Relaxed structures: W3MoS4Se4

In W3MoS4Se4, every W atom was replaced by Nb or Re. Each began in the structure of W3MoS4Se4, and the atoms and the lattice relaxed within its symmetry.

W3MoS4Se4 (Pm), relaxed in PBE+D3(BJ) (VASP):
{"group": "Pm", "cell": {"a": 5.567, "b": 3.216, "c": 12.475, "beta": 90.01}, "sites": [["Mo", "1b", 0.8319, 0.5, 0.2428], ["S", "1a", 0.6669, 0, 0.1195], ["S", "1b", 0.1663, 0.5, 0.1198], ["S", "1b", 0.8328, 0.5, 0.6271], ["S", "1b", 0.8328, 0.5, 0.8778], ["Se", "1a", 0.334, 0, 0.6163], ["Se", "1a", 0.3341, 0, 0.8888], ["Se", "1a", 0.6677, 0, 0.3806], ["Se", "1b", 0.1655, 0.5, 0.3799], ["W", "1a", 0.3347, 0, 0.2425], ["W", "1a", 0.6725, 0, 0.7524], ["W", "1b", 0.1609, 0.5, 0.7525]]}
